Relaxed structures: Ba2SrSi6

In Ba2SrSi6, one Ba atom in 8 was replaced by K or Rb. All runs used one cell of 36 atoms, in which the atoms and the lattice relaxed.

Ba2SrSi6 (P-1), relaxed in PBEsol:
{"group": "P-1", "cell": {"a": 4.02, "b": 5.138, "c": 10.593, "alpha": 90.19, "beta": 100.76, "gamma": 90.1}, "sites": [["Ba", "2i", 0.3334, 0.0042, 0.6669], ["Si", "2i", 0.1085, 0.5578, 0.2176], ["Si", "2i", 0.2217, 0.4445, 0.4428], ["Si", "2i", 0.4457, 0.5799, 0.8918], ["Sr", "1a", 0, 0, 0]]}

K substituting for Ba in Ba2SrSi6 (P-1), 1 in 8, relaxed in PBEsol:
36
Lattice="0.0087 8.0159 5.1824 -0.0135 8.0148 -5.1808 -10.3644 -2.0007 -0.0218" pbc="T T T"
Si -1.136 6.015 -3.016
Si -1.136 10.019 -3.007
Si -4.6 4.006 -2.887
Si -8.114 6.027 -2.909
Si -4.612 8.017 -2.888
Si -2.259 4.005 -2.29
Si -5.78 6.004 -2.282
Si -2.274 8.015 -2.293
Si -5.782 10.028 -2.277
Si -2.269 12.026 -2.291
Si -9.247 4.012 -2.201
Si -9.261 8.018 -2.165
Sr -10.343 -1.986 -0.024
K -6.909 0.002 0.013
Sr -10.341 1.989 -0.021
Ba -3.472 1.99 -0.028
Ba -6.918 3.976 0.011
Ba -3.45 6.007 -0.027
Ba -6.919 8.017 0.01
Sr -0.008 8.011 -0.003
Ba -3.45 10.023 -0.023
Sr -0.007 12.03 0.001
Ba -6.918 12.059 0.01
Ba -3.479 14.046 -0.028
Si -8.109 6.008 2.241
Si -1.116 6.008 2.17
Si -8.11 10.029 2.243
Si -1.106 10.021 2.172
Si -8.1 1.994 2.274
Si -4.594 4.012 2.29
Si -4.578 8.017 2.265
Si -5.776 6.023 2.869
Si -2.248 8.017 2.881
Si -5.776 10.011 2.87
Si -9.231 4.008 2.984
Si -9.216 8.018 2.994

Rb substituting for Ba in Ba2SrSi6 (P-1), 1 in 8, relaxed in PBEsol:
36
Lattice="0.0105 8.0222 5.1986 -0.0143 8.0207 -5.1965 -10.3703 -2.0029 -0.0246" pbc="T T T"
Si -1.136 6.019 -3.024
Si -1.137 10.027 -3.014
Si -4.598 4.019 -2.911
Si -8.126 6.017 -2.894
Si -4.601 8.023 -2.87
Si -8.127 10.03 -2.892
Si -2.261 4.007 -2.298
Si -5.784 6.008 -2.287
Si -2.263 8.02 -2.286
Si -5.787 10.036 -2.285
Si -2.269 12.036 -2.297
Si -9.258 4.003 -2.194
Si -9.267 8.023 -2.172
Sr -10.352 -1.984 -0.021
Rb -6.91 0.002 0.009
Sr -10.351 1.986 -0.018
Ba -3.474 1.985 -0.033
Ba -6.921 3.974 0.009
Ba -3.448 6.01 -0.027
Ba -6.923 8.023 0.008
Sr -0.002 8.016 0.003
Ba -3.456 10.031 -0.029
Sr -0.006 12.041 0.002
Ba -6.921 12.072 0.008
Ba -3.478 14.063 -0.033
Si -8.111 6.012 2.247
Si -1.114 6.013 2.177
Si -8.113 10.037 2.249
Si -1.119 10.029 2.16
Si -4.589 4.005 2.283
Si -4.578 8.023 2.269
Si -5.769 6.015 2.847
Si -5.769 10.031 2.847
Si -2.247 8.023 2.886
Si -9.241 4.023 3.007
Si -9.239 8.024 2.975

Rb substituting for Ba in Ba2SrSi6 (P-1), 1 in 8, relaxed in r2SCAN:
36
Lattice="0.0077 8.0485 5.3767 -0.0115 8.047 -5.3744 -10.4172 -2.0095 -0.0197" pbc="T T T"
Si -1.133 6.038 -3.14
Si -1.136 10.059 -3.131
Si -4.618 4.033 -3.046
Si -8.162 6.035 -2.995
Si -4.618 8.049 -2.994
Si -2.27 4.019 -2.366
Si -2.278 12.075 -2.363
Si -5.808 6.027 -2.329
Si -2.27 8.046 -2.347
Si -5.811 10.07 -2.33
Si -9.304 4.015 -2.246
Si -9.313 8.051 -2.227
Sr -10.389 -1.986 -0.012
Rb -6.947 0.002 0.019
Sr -10.391 1.987 -0.014
Ba -3.491 1.986 -0.04
Ba -6.959 3.978 0.017
Sr -10.414 6.034 -0.016
Ba -3.458 6.028 -0.034
Ba -6.961 8.049 0.018
Ba -3.469 10.064 -0.034
Ba -6.959 12.12 0.02
Sr -0.003 12.081 0.003
Ba -3.494 14.116 -0.036
Si -1.115 6.032 2.237
Si -1.122 10.062 2.216
Si -4.611 4.017 2.326
Si -8.15 6.03 2.319
Si -4.601 8.048 2.315
Si -8.152 10.07 2.318
Si -8.153 2.018 2.378
Si -5.796 6.033 2.978
Si -2.259 8.05 2.998
Si -5.797 10.065 2.976
Si -9.291 4.037 3.135
Si -9.291 8.05 3.094
